Relaxed structures: Ti2NbCo8Cu

Biaxial strain was applied to Ti2NbCo8Cu in the (001) plane. Positive strain is tensile. Indices refer to the conventional cell of the ordered crystal (Pmm2). On the tetragonal axes of the simpler crystal in which Ti and Cu aren't told apart, (001) is of the type {001}. The atoms and the rest of the lattice relaxed, so that the only stress is the imposed one.

Ti2NbCo8Cu (Pmm2), relaxed in PBEsol (VASP):
{"group": "Pmm2", "cell": {"a": 4.607, "b": 4.612, "c": 6.535}, "sites": [["Co", "2e", 0.2499, 0, 0.6263], ["Co", "2f", 0.2521, 0.5, 0.1227], ["Co", "2g", 0, 0.2485, 0.3789], ["Co", "2h", 0.5, 0.2512, 0.8741], ["Cu", "1c", 0.5, 0, 0.2531], ["Nb", "1a", 0, 0, 0.0153], ["Ti", "1b", 0, 0.5, 0.7454], ["Ti", "1d", 0.5, 0.5, 0.4823]]}

Ti2NbCo8Cu (Pmm2), -2% biaxial strain in the (001) plane, relaxed in r2SCAN (VASP):
{"group": "Pmm2", "cell": {"a": 4.534, "b": 4.539, "c": 6.702}, "sites": [["Co", "2e", 0.2505, 0, 0.6262], ["Co", "2f", 0.2538, 0.5, 0.1233], ["Co", "2g", 0, 0.247, 0.3784], ["Co", "2h", 0.5, 0.2511, 0.8737], ["Cu", "1c", 0.5, 0, 0.2543], ["Nb", "1a", 0, 0, 0.0177], ["Ti", "1b", 0, 0.5, 0.7449], ["Ti", "1d", 0.5, 0.5, 0.4797]]}

Ti2NbCo8Cu (Pmm2), -2% biaxial strain in the (001) plane, relaxed in PBEsol (VASP):
{"group": "Pmm2", "cell": {"a": 4.515, "b": 4.52, "c": 6.667}, "sites": [["Co", "2e", 0.2503, 0, 0.6262], ["Co", "2f", 0.2534, 0.5, 0.1237], ["Co", "2g", 0, 0.2476, 0.3782], ["Co", "2h", 0.5, 0.2513, 0.8736], ["Cu", "1c", 0.5, 0, 0.2542], ["Nb", "1a", 0, 0, 0.0164], ["Ti", "1b", 0, 0.5, 0.745], ["Ti", "1d", 0.5, 0.5, 0.4809]]}

Ti2NbCo8Cu (Pmm2), -1% biaxial strain in the (001) plane, relaxed in r2SCAN (VASP):
{"group": "Pmm2", "cell": {"a": 4.581, "b": 4.586, "c": 6.634}, "sites": [["Co", "2e", 0.2503, 0, 0.6262], ["Co", "2f", 0.2532, 0.5, 0.1229], ["Co", "2g", 0, 0.2474, 0.3787], ["Co", "2h", 0.5, 0.2511, 0.874], ["Cu", "1c", 0.5, 0, 0.2537], ["Nb", "1a", 0, 0, 0.0171], ["Ti", "1b", 0, 0.5, 0.7451], ["Ti", "1d", 0.5, 0.5, 0.4805]]}

Ti2NbCo8Cu (Pmm2), -1% biaxial strain in the (001) plane, relaxed in PBEsol (VASP):
{"group": "Pmm2", "cell": {"a": 4.561, "b": 4.566, "c": 6.599}, "sites": [["Co", "2e", 0.2501, 0, 0.6263], ["Co", "2f", 0.2528, 0.5, 0.1232], ["Co", "2g", 0, 0.248, 0.3786], ["Co", "2h", 0.5, 0.2513, 0.8738], ["Cu", "1c", 0.5, 0, 0.2536], ["Nb", "1a", 0, 0, 0.0158], ["Ti", "1b", 0, 0.5, 0.7452], ["Ti", "1d", 0.5, 0.5, 0.4816]]}

Ti2NbCo8Cu (Pmm2), +1% biaxial strain in the (001) plane, relaxed in r2SCAN (VASP):
{"group": "Pmm2", "cell": {"a": 4.673, "b": 4.678, "c": 6.507}, "sites": [["Co", "2e", 0.2498, 0, 0.6263], ["Co", "2f", 0.2519, 0.5, 0.1219], ["Co", "2g", 0, 0.2485, 0.3793], ["Co", "2h", 0.5, 0.2511, 0.8743], ["Cu", "1c", 0.5, 0, 0.253], ["Nb", "1a", 0, 0, 0.016], ["Ti", "1b", 0, 0.5, 0.7455], ["Ti", "1d", 0.5, 0.5, 0.4819]]}

Ti2NbCo8Cu (Pmm2), +1% biaxial strain in the (001) plane, relaxed in PBEsol (VASP):
{"group": "Pmm2", "cell": {"a": 4.653, "b": 4.658, "c": 6.473}, "sites": [["Co", "2e", 0.2497, 0, 0.6264], ["Co", "2f", 0.2514, 0.5, 0.1221], ["Co", "2g", 0, 0.2491, 0.3793], ["Co", "2h", 0.5, 0.2512, 0.8742], ["Cu", "1c", 0.5, 0, 0.2527], ["Nb", "1a", 0, 0, 0.0149], ["Ti", "1b", 0, 0.5, 0.7455], ["Ti", "1d", 0.5, 0.5, 0.4829]]}

Ti2NbCo8Cu (Pmm2), +2% biaxial strain in the (001) plane, relaxed in r2SCAN (VASP):
{"group": "Pmm2", "cell": {"a": 4.719, "b": 4.725, "c": 6.447}, "sites": [["Co", "2e", 0.2495, 0, 0.6264], ["Co", "2f", 0.2511, 0.5, 0.1213], ["Co", "2g", 0, 0.2491, 0.3796], ["Co", "2h", 0.5, 0.2511, 0.8744], ["Cu", "1c", 0.5, 0, 0.2529], ["Nb", "1a", 0, 0, 0.0155], ["Ti", "1b", 0, 0.5, 0.7457], ["Ti", "1d", 0.5, 0.5, 0.4826]]}

Ti2NbCo8Cu (Pmm2), +2% biaxial strain in the (001) plane, relaxed in PBEsol (VASP):
{"group": "Pmm2", "cell": {"a": 4.699, "b": 4.704, "c": 6.413}, "sites": [["Co", "2e", 0.2495, 0, 0.6265], ["Co", "2f", 0.2505, 0.5, 0.1216], ["Co", "2g", 0, 0.2498, 0.3796], ["Co", "2h", 0.5, 0.2511, 0.8743], ["Cu", "1c", 0.5, 0, 0.2523], ["Nb", "1a", 0, 0, 0.0144], ["Ti", "1b", 0, 0.5, 0.7457], ["Ti", "1d", 0.5, 0.5, 0.4835]]}

Ti2NbCo8Cu (Pmm2), +2% biaxial strain in the (001) plane, other dimensions held, relaxed in r2SCAN (VASP):
{"group": "Pmm2", "cell": {"a": 4.719, "b": 4.725, "c": 6.569}, "sites": [["Co", "2e", 0.2493, 0, 0.6269], ["Co", "2f", 0.2516, 0.5, 0.1214], ["Co", "2g", 0, 0.2483, 0.3794], ["Co", "2h", 0.5, 0.2512, 0.8743], ["Cu", "1c", 0.5, 0, 0.2526], ["Nb", "1a", 0, 0, 0.0167], ["Ti", "1b", 0, 0.5, 0.7457], ["Ti", "1d", 0.5, 0.5, 0.4811]]}

Ti2NbCo8Cu (Pmm2), +2% biaxial strain in the (001) plane, other dimensions held, relaxed in PBEsol (VASP):
{"group": "Pmm2", "cell": {"a": 4.699, "b": 4.704, "c": 6.535}, "sites": [["Co", "2e", 0.2492, 0, 0.627], ["Co", "2f", 0.251, 0.5, 0.1216], ["Co", "2g", 0, 0.249, 0.3793], ["Co", "2h", 0.5, 0.2512, 0.8742], ["Cu", "1c", 0.5, 0, 0.2524], ["Nb", "1a", 0, 0, 0.0156], ["Ti", "1b", 0, 0.5, 0.7457], ["Ti", "1d", 0.5, 0.5, 0.482]]}
